SrZrAg2Ga2 (Imm2)

The starting structure is that of ErAuGa (C2/m), with Er replaced by equal parts of Sr and Zr and Au replaced by Ag in one ordered arrangement.

The geometry is from PBE (420 eV cutoff) under symmetry constraints. Values from the machine-learned potential MACE-MPA-0 follow a separate relaxation.

Computing times, on virtual CPUs of a shared Intel Xeon (Granite Rapids) server
Method | k-points | One run
PBE | 10×10×10 | 2.1 min on 1 CPU
r2SCAN | 10×10×10 | 3.7 min on 1 CPU
MACE-MPA-0 | n/a | under 1 s on 1 CPU
One run is the wall time to compute the 6-atom cell from scratch, at fixed geometry with those k-points, plus any analysis of its bands, orbitals and charges, which differs between methods.

The density of states is a broadened average over interpolated bands, and can be 20% or more from the value at the Fermi level itself.

The crystal is orthorhombic (Imm2). Its primitive cell in extended XYZ format, in Å:
6
Lattice="5.5824 -2.1485 0.0131 5.5824 2.1485 0.0131 -5.0113 0 5.54" pbc="T T T"
Ga 1.264 0 0.578
Ga 5.452 0 4.366
Sr 4.289 0 1.443
Zr 1.796 0 4.199
Ag 7.332 0 2.092
Ag -1.672 0 4.021

Property | PBE | MACE-MPA-0
Formation energy (eV/atom) | −0.272 | −0.282
Volume per atom (Å³) | 22.20 | 21.90
Bulk modulus (GPa) | 65 | 64
Density of states at E_F (states/eV per atom) | 0.69 | n/a
Shear modulus (GPa) | 31 | 33
Highest phonon at Γ (cm⁻¹) | 190 | 186

It has no band gap in PBE, and the states at the Fermi level are mainly Zr d and Ga p.

At 0 K, PBE finds no imaginary vibration at the zone centre.